Tetragonal K2CaH4 from first principles

This crystal was built from K2MgH4 (I4/mmm) by replacing Mg by Ca.

How was it computed?
VASP relaxed the cell in PBEsol, with PBE PAW potentials (H, K_sv, Ca_sv), a 520 eV cutoff, Gaussian smearing of 0.02 eV. That geometry also served for the hybrid HSE06@PBE (GPAW). A copy was also relaxed with the machine-learned potential SevenNet-0 and LAK (VASP).

Computing times, on virtual CPUs of a shared Intel Xeon server
Method | k-points | One run
PBEsol (VASP) | 7×7×7 | not given
LAK (VASP) | 7×7×7 | not given
HSE06@PBE (GPAW) | 4×4×4 | 3.2 min on 2 CPUs
SevenNet-0 | n/a | under 1 s on 1 CPU
One run is the wall time to compute the 7-atom cell from scratch, at fixed geometry with those k-points, plus any analysis of its bands, orbitals and charges, which differs between methods.

What does the calculation predict?
Band gap (eV): PBEsol gives 3.20, HSE06@PBE gives 4.65, LAK gives 4.00
Formation energy (eV/atom): PBEsol gives −0.345, SevenNet-0 gives −0.346, LAK gives −0.453
Volume per atom (Å³): PBEsol gives 19.06, SevenNet-0 gives 19.78, LAK gives 19.49
Mean static permittivity: PBEsol gives 15.1
Bulk modulus (GPa): PBEsol gives 21, SevenNet-0 gives 20
Harmonic-mean electron mass (m_e): PBEsol gives 0.921
Mean electronic permittivity: PBEsol gives 3.03
Shear modulus (GPa): PBEsol gives 15, SevenNet-0 gives 13
Debye temperature from elasticity (K): PBEsol gives 383, SevenNet-0 gives 369

In PBEsol the gap is indirect; the valence edge is mainly H s; the conduction edge is mainly Ca d.

What is known of its stability?
At 0 K, PBEsol finds no imaginary vibration at the zone centre, though SevenNet-0 finds it unstable, with imaginary vibration in a supercell of 28 atoms (down to 247i cm⁻¹).

Where are the atoms?
The crystal is tetragonal (I4/mmm). Its primitive cell in POSCAR format:
K2CaH4
1.0
0 -4.3662 0
-4.3662 0 0
2.1831 2.1831 -6.9999
H Ca K
4 1 2
Direct
0.5 0 0
0 0.5 0
0.1621 0.1621 0.3243
0.8379 0.8379 0.6757
0 0 0
0.3511 0.3511 0.7022
0.6489 0.6489 0.2978

Ca has 6 H at 2.18 to 2.27 Å.